In3P2As (P-3m1)

The starting structure is that of InP (Fm-3m), with 1/3 of the P replaced by As in one ordered arrangement.

Method
VASP relaxed the cell in r2SCAN, with PBE PAW potentials (P, As, In_d), a 450 eV cutoff, Gaussian smearing of 0.1 eV. That geometry also served for LDA (Quantum ESPRESSO). A copy was also relaxed with PBEsol (GPAW) and the machine-learned potential MACE-MPA-0.

Computing times, on virtual CPUs of a shared Intel Xeon server
Method | k-points | One run
r2SCAN (VASP) | 11×11×4 | not given
r2SCAN (GPAW) | 11×11×4 | 2.5 min on 8 CPUs
PBEsol (GPAW) | 11×11×4 | 2.1 min on 2 CPUs
LDA (Quantum ESPRESSO) | 11×11×4 | not given
LAK (VASP) | 11×11×4 | not given
MACE-MPA-0 | n/a | under 1 s on 1 CPU
One run is the wall time to compute the 6-atom cell from scratch, at fixed geometry with those k-points, plus any analysis of its bands, orbitals and charges, which differs between methods.

The formation energy's elemental references include orthorhombic P. The density of states is a broadened average over interpolated bands, and can be 20% or more from the value at the Fermi level itself.

Structure
Trigonal, P-3m1 (No. 164), with a = 3.921 Å, c = 9.686 Å
P 2d (1/3, 2/3, 0.336)
As 1a (0, 0, 0)
In 2d (2/3, 1/3, 0.177), 1b (0, 0, 1/2)

Properties
Method | Formation energy (eV/atom) | Bulk modulus (GPa) | Density of states within 0.4 eV of E_F (states/eV per atom) | Shear modulus (GPa)
r2SCAN | −0.109 | n/a | 0.42 | n/a
PBEsol | −0.048 | 81 | 0.45 | 38
MACE-MPA-0 | −0.010 | 73 | n/a | 32
LDA | n/a | n/a | 0.47 | n/a

Stability
At 0 K, PBEsol finds no imaginary vibration at the zone centre.